Crystal record: ScZrNi2 (P4/mmm)

This crystal was modelled from ScZrRu2 (P4/mmm) by replacing Ru by Ni.

The geometry is from r2SCAN (our DFT code, 500 eV cutoff) under symmetry constraints. Values from the hybrid HSE06 (our DFT code) follow a separate relaxation.

Computing times, on virtual CPUs of a shared AMD EPYC server
Method | k-points | One run
r2SCAN (our DFT code) | 11×11×6 | 20 s on 1 CPU
OFR2 (VASP) | 11×11×6 | not given
r2SCAN+rVV10 (VASP) | 11×11×6 | not given
HSE06 (our DFT code) | 9×9×5 | 39 s on 2 CPUs
HISS+SOC (our DFT code) | 9×9×5 | 96 s on 8 CPUs
One run is the wall time to compute the 4-atom cell from scratch, at fixed geometry with those k-points, plus any analysis of its bands, orbitals and charges, which differs between methods.

The properties listed below are for a state with no moment on Ni. The plasma energy is the unscreened one, from the bands' slopes on the Fermi surface, which was sampled on a fine grid of its own, and not on the k-mesh. It is not the plasmon's energy, which is shifted by transitions between bands. Among metals that have been measured, Drude fits to optical data mostly come within 10% of such values for simple and noble metals. They are up to about 40% lower for transition metals and their compounds, and lower still for strongly correlated ones. The mean over directions is a root mean square. The product ρλ of resistivity and mean free path follows from the Fermi surface alone, which was sampled on a fine grid of its own, and not on the k-mesh. It assumes one mean free path λ for all electrons, and gives neither ρ nor λ by itself. The smaller it is, the less resistivity a thin film's or wire's surfaces add. As a guide to real films it is rough: among metals that have been measured, fits to resistivity against thickness match it for some, and are larger for most, at times tenfold. The mean over directions is a harmonic one. HSE06 tends to make a metal's bands too wide and its moments too large, so a GGA is often nearer to measurement.

The crystal is tetragonal, P4/mmm (No. 123), with a = 3.193 Å, c = 6.325 Å. Its sites are Sc 1a (0, 0, 0); Zr 1b (0, 0, 1/2); Ni 2h (1/2, 1/2, 0.262).

At 0 K, PBEsol in our DFT code finds an imaginary vibration in a supercell of 128 atoms, which may only come from too few k-points, though PBEsol in the program VASP finds no imaginary vibration at the zone centre.

Method | Formation energy (eV/atom) | Volume per atom (Å³) | Drude plasma energy (mean over directions), in eV | Resistivity times mean free path, ρλ (mean over directions), in 10⁻¹⁶ Ω m²
r2SCAN | −0.405 | 16.12 | 5.45 | 7.84
HSE06 | −0.411 | 16.23 | n/a | n/a

It has no band gap in r2SCAN, and the states at the Fermi level are mainly Ni d and Zr d. It has none in HSE06 or HISS+SOC either.